Relaxed structures: Mo3Ir

In strained Mo3Ir, one Mo atom in 24 (site 2 of 2) was replaced by Ta or W. All runs used one cell of 32 atoms, in which the atoms and the lattice normal to the strained plane relaxed.

Mo3Ir (P42/mmc), under -1.2% of biaxial strain in the (001) plane, relaxed in PBEsol:
{"group": "P4_2/mmc", "cell": {"a": 4.881, "c": 4.981}, "sites": [["Ir", "2c", 0, 0.5, 0], ["Mo", "2e", 0, 0, 0.25], ["Mo", "4k", 0.2495, 0.5, 0.5]]}

Mo3Ir (P42/mmc), under -1.2% of biaxial strain in the (001) plane, relaxed in r2SCAN:
{"group": "P4_2/mmc", "cell": {"a": 4.881, "c": 5.028}, "sites": [["Ir", "2c", 0, 0.5, 0], ["Mo", "2e", 0, 0, 0.25], ["Mo", "4k", 0.2491, 0.5, 0.5]]}

Ta substituting for Mo (site 2 of 2) in Mo3Ir (P42/mmc), under -1.2% of biaxial strain in the (001) plane, 1 in 24, relaxed in PBEsol:
{"group": "I-4m2", "cell": {"a": 9.762, "c": 9.997}, "sites": [["Ir", "8i", 0, 0.2469, 0.1242], ["Ir", "8i", 0, 0.2473, 0.6241], ["Mo", "2b", 0, 0, 0.5], ["Mo", "2c", 0, 0.5, 0.25], ["Mo", "2d", 0, 0.5, 0.75], ["Mo", "4e", 0, 0, 0.2534], ["Mo", "4f", 0, 0.5, 0.0008], ["Mo", "16j", 0.1246, 0.2533, 0.8737], ["Mo", "16j", 0.1246, 0.2523, 0.3748], ["Ta", "2a", 0, 0, 0]]}

Ta substituting for Mo (site 2 of 2) in Mo3Ir (P42/mmc), under -1.2% of biaxial strain in the (001) plane, 1 in 24, relaxed in r2SCAN (doubtful: the cells may differ in a second way, such as a distortion that only some of them made, so their differences needn't come from the stated change):
{"group": "I-4m2", "cell": {"a": 9.762, "c": 10.091}, "sites": [["Ir", "8i", 0, 0.2453, 0.1241], ["Ir", "8i", 0, 0.2456, 0.6241], ["Mo", "2b", 0, 0, 0.5], ["Mo", "2c", 0, 0.5, 0.25], ["Mo", "2d", 0, 0.5, 0.75], ["Mo", "4e", 0, 0, 0.2536], ["Mo", "4f", 0, 0.5, 0.0007], ["Mo", "16j", 0.1243, 0.2535, 0.3749], ["Mo", "16j", 0.1245, 0.2541, 0.8737], ["Ta", "2a", 0, 0, 0]]}

W substituting for Mo (site 2 of 2) in Mo3Ir (P42/mmc), under -1.2% of biaxial strain in the (001) plane, 1 in 24, relaxed in PBEsol:
{"group": "I-4m2", "cell": {"a": 9.762, "c": 9.976}, "sites": [["Ir", "8i", 0, 0.2477, 0.1246], ["Ir", "8i", 0, 0.2486, 0.6246], ["Mo", "2b", 0, 0, 0.5], ["Mo", "2c", 0, 0.5, 0.25], ["Mo", "2d", 0, 0.5, 0.75], ["Mo", "4e", 0, 0, 0.2516], ["Mo", "4f", 0, 0.5, 0.0003], ["Mo", "16j", 0.1246, 0.2514, 0.8746], ["Mo", "16j", 0.1248, 0.2515, 0.3749], ["W", "2a", 0, 0, 0]]}

W substituting for Mo (site 2 of 2) in Mo3Ir (P42/mmc), under -1.2% of biaxial strain in the (001) plane, 1 in 24, relaxed in r2SCAN (doubtful: the cells may differ in a second way, such as a distortion that only some of them made, so their differences needn't come from the stated change):
{"group": "I-4m2", "cell": {"a": 9.762, "c": 10.068}, "sites": [["Ir", "8i", 0, 0.2442, 0.1243], ["Ir", "8i", 0, 0.2452, 0.6246], ["Mo", "2b", 0, 0, 0.5], ["Mo", "2c", 0, 0.5, 0.25], ["Mo", "2d", 0, 0.5, 0.75], ["Mo", "4e", 0, 0, 0.2515], ["Mo", "4f", 0, 0.5, 0.0003], ["Mo", "16j", 0.1244, 0.2537, 0.8746], ["Mo", "16j", 0.1245, 0.2539, 0.3748], ["W", "2a", 0, 0, 0]]}
